Relaxed structures: Mg2InAl3O8

Biaxial strain was applied to Mg2InAl3O8 in the (100) plane. Positive strain is tensile. Indices refer to the conventional cell of the ordered crystal (Cm). On the hexagonal axes of the simpler crystal in which Al and In aren't told apart, (100) is of the type {0001}. The atoms and the rest of the lattice relaxed, so that the only stress is the imposed one.

Mg2InAl3O8 (Cm), -0.8% biaxial strain in the (100) plane, relaxed in PBEsol (VASP):
{"group": "Cm", "cell": {"a": 16.871, "b": 3.15, "c": 5.492, "beta": 96.56}, "sites": [["Al", "2a", 0.0058, 0, 0.0025], ["Al", "2a", 0.1791, 0.5, 0.8957], ["Al", "2a", 0.1799, 0, 0.3885], ["In", "2a", 0.0075, 0.5, 0.5026], ["Mg", "2a", 0.3279, 0, 0.1065], ["Mg", "2a", 0.3295, 0.5, 0.6152], ["O", "2a", 0.0666, 0.5, 0.8813], ["O", "2a", 0.0666, 0, 0.3217], ["O", "2a", 0.1761, 0.5, 0.5592], ["O", "2a", 0.184, 0, 0.0604], ["O", "2a", 0.2912, 0.5, 0.928], ["O", "2a", 0.2929, 0, 0.4328], ["O", "2a", 0.4462, 0, 0.1247], ["O", "2a", 0.4467, 0.5, 0.681]]}

Mg2InAl3O8 (Cm), -1.6% biaxial strain in the (100) plane, relaxed in PBEsol (VASP):
{"group": "Cm", "cell": {"a": 16.973, "b": 3.125, "c": 5.447, "beta": 96.45}, "sites": [["Al", "2a", 0.006, 0, 0.0026], ["Al", "2a", 0.179, 0.5, 0.8955], ["Al", "2a", 0.1799, 0, 0.3886], ["In", "2a", 0.0076, 0.5, 0.5028], ["Mg", "2a", 0.3287, 0, 0.1067], ["Mg", "2a", 0.3301, 0.5, 0.6152], ["O", "2a", 0.0666, 0.5, 0.8815], ["O", "2a", 0.0669, 0, 0.3217], ["O", "2a", 0.1759, 0.5, 0.5592], ["O", "2a", 0.1835, 0, 0.06], ["O", "2a", 0.2908, 0.5, 0.9279], ["O", "2a", 0.2924, 0, 0.4323], ["O", "2a", 0.4462, 0, 0.1248], ["O", "2a", 0.4463, 0.5, 0.6813]]}

Mg2InAl3O8 (Cm), -2.4% biaxial strain in the (100) plane, relaxed in PBEsol (VASP):
{"group": "Cm", "cell": {"a": 17.075, "b": 3.1, "c": 5.403, "beta": 96.35}, "sites": [["Al", "2a", 0.0062, 0, 0.0027], ["Al", "2a", 0.1791, 0.5, 0.8952], ["Al", "2a", 0.18, 0, 0.3888], ["In", "2a", 0.0077, 0.5, 0.503], ["Mg", "2a", 0.3296, 0, 0.1069], ["Mg", "2a", 0.3306, 0.5, 0.6152], ["O", "2a", 0.0666, 0.5, 0.8815], ["O", "2a", 0.0673, 0, 0.3218], ["O", "2a", 0.1757, 0.5, 0.5592], ["O", "2a", 0.183, 0, 0.0597], ["O", "2a", 0.2904, 0.5, 0.9279], ["O", "2a", 0.292, 0, 0.4318], ["O", "2a", 0.4458, 0.5, 0.6815], ["O", "2a", 0.4462, 0, 0.1248]]}

Mg2InAl3O8 (Cm), -2.4% biaxial strain in the (100) plane, other dimensions held, relaxed in PBEsol (VASP):
{"group": "Cm", "cell": {"a": 16.764, "b": 3.1, "c": 5.403, "beta": 96.5}, "sites": [["Al", "2a", 0.0057, 0, 0.0025], ["Al", "2a", 0.1791, 0.5, 0.8955], ["Al", "2a", 0.18, 0, 0.3887], ["In", "2a", 0.0073, 0.5, 0.5026], ["Mg", "2a", 0.3286, 0, 0.1069], ["Mg", "2a", 0.33, 0.5, 0.615], ["O", "2a", 0.0666, 0.5, 0.8822], ["O", "2a", 0.067, 0, 0.3212], ["O", "2a", 0.1759, 0.5, 0.5594], ["O", "2a", 0.1838, 0, 0.0601], ["O", "2a", 0.2912, 0.5, 0.928], ["O", "2a", 0.2928, 0, 0.4325], ["O", "2a", 0.4459, 0, 0.1241], ["O", "2a", 0.4459, 0.5, 0.6813]]}
